Zr4RuCo (I422)

Zr4RuCo was derived from Zr4FeCo (I422) by replacing Fe by Ru.

VASP relaxed the cell in r2SCAN, with PBE PAW potentials (Co, Zr_sv, Ru_pv), a 450 eV cutoff, Gaussian smearing of 0.1 eV. That geometry also served for RPA@r2SCAN (VASP). A copy was also relaxed with PBEsol (VASP).

Computing times, on virtual CPUs of a shared AMD EPYC server
Method | k-points | One run
r2SCAN (VASP) | 9×9×9 | 6.3 min on 2 CPUs
PBEsol (VASP) | 9×9×9 | 2.4 min on 1 CPU
MVS (VASP) | 9×9×9 | 7.5 min on 2 CPUs
MS2 (VASP) | 9×9×9 | 3.3 min on 8 CPUs
RPA@r2SCAN (VASP) | n/a | 2.1 h on 16 CPUs
One run is the wall time to compute the 6-atom cell from scratch, at fixed geometry with those k-points, plus any analysis of its bands, orbitals and charges, which differs between methods. The RPA's time for a cell covers about twenty starts of its program, on the primitive cell and several k-meshes, which count as one run.

The properties listed below are for a state with no moment on Co. The RPA's numerical error is about 5 meV per atom in a crystal with a clear gap and 15 in one without, or at times three times that, so it doesn't resolve smaller differences. Its formation energies count from magnetic elements whose own energies can be 0.1 to 0.2 eV per atom off. Optical values are for the mean permittivity over polarisations, from direct transitions, broadened by 0.1 eV or more, and lack excitons, local fields and phonons. They have a k-mesh of their own (14×14×14), which can leave them a few per cent off. Free electrons have Gaussian fillings of 0.2 eV here, and an assumed damping of 0.1 eV. In tests on known metals, the reflectance of orange or red light was typically 5 points off, but up to 30 in coloured ones such as copper and gold.

The crystal is tetragonal (I422). Its primitive cell in JSON:
{"lattice_angstrom": [[-3.1773, 3.1773, 2.8762], [3.1773, -3.1773, 2.8762], [3.1773, 3.1773, -2.8762]], "species": ["Ru", "Co", "Zr", "Zr", "Zr", "Zr"], "fractional": [[0.0, 0.0, 0.0], [0.5, 0.5, 0.0], [0.0727, 0.5727, 0.1453], [0.5727, 0.4273, 0.5], [0.4273, 0.9273, 0.8547], [0.9273, 0.0727, 0.5]]}

Formation energy (eV/atom): r2SCAN gives −0.297, PBEsol gives −0.318, RPA@r2SCAN gives −0.275
Volume per atom (Å³): r2SCAN gives 19.36, PBEsol gives 18.73
Reflectance at 589 nm (%): r2SCAN gives 56.9, PBEsol gives 59.7
Refractive index at 589 nm: r2SCAN gives 3.40, PBEsol gives 3.56

It has no band gap in r2SCAN, and the states at the Fermi level are mainly Zr d and Co d.

At 0 K, the machine-learned potential PET-OMat-S finds no imaginary vibration in a supercell of 48 atoms.